Relaxed structures: K2NaGaP2

A uniaxial stress strained K2NaGaP2 along [010]. Positive strain is tensile. The atoms and the rest of the lattice relaxed, so that the only stress is the imposed one.

K2NaGaP2 (Ibam), relaxed in PBE (VASP):
{"group": "Ibam", "cell": {"a": 6.648, "b": 14.629, "c": 6.435}, "sites": [["Ga", "4b", 0, 0.5, 0.25], ["K", "8j", 0.2469, 0.1746, 0.5], ["Na", "4a", 0, 0, 0.25], ["P", "8j", 0.1993, 0.408, 0.5]]}

K2NaGaP2 (Ibam), -3% uniaxial strain along [010], relaxed in PBE (VASP):
{"group": "Ibam", "cell": {"a": 6.733, "b": 14.19, "c": 6.481}, "sites": [["Ga", "4b", 0, 0.5, 0.25], ["K", "8j", 0.25, 0.1749, 0], ["Na", "4a", 0, 0, 0.25], ["P", "8j", 0.1995, 0.4083, 0]]}

K2NaGaP2 (Ibam), -1.5% uniaxial strain along [010], relaxed in PBE (VASP):
{"group": "Ibam", "cell": {"a": 6.688, "b": 14.41, "c": 6.457}, "sites": [["Ga", "4a", 0, 0, 0.25], ["K", "8j", 0.2483, 0.3252, 0.5], ["Na", "4b", 0, 0.5, 0.25], ["P", "8j", 0.1994, 0.0919, 0.5]]}

K2NaGaP2 (Ibam), +1.5% uniaxial strain along [010], relaxed in PBE (VASP):
{"group": "Ibam", "cell": {"a": 6.613, "b": 14.849, "c": 6.415}, "sites": [["Ga", "4a", 0, 0, 0.25], ["K", "8j", 0.2458, 0.3258, 0], ["Na", "4b", 0, 0.5, 0.25], ["P", "8j", 0.1992, 0.0918, 0]]}

K2NaGaP2 (Ibam), +3% uniaxial strain along [010], relaxed in PBE (VASP):
{"group": "Ibam", "cell": {"a": 6.584, "b": 15.068, "c": 6.397}, "sites": [["Ga", "4b", 0, 0.5, 0.25], ["K", "8j", 0.2451, 0.1736, 0.5], ["Na", "4a", 0, 0, 0.25], ["P", "8j", 0.1991, 0.4085, 0.5]]}

K2NaGaP2 (Ibam), +3% uniaxial strain along [010], other dimensions held, relaxed in PBE (VASP):
{"group": "Ibam", "cell": {"a": 6.649, "b": 15.068, "c": 6.436}, "sites": [["Ga", "4b", 0, 0.5, 0.25], ["K", "8j", 0.2486, 0.1732, 0], ["Na", "4a", 0, 0, 0.25], ["P", "8j", 0.1985, 0.4094, 0]]}
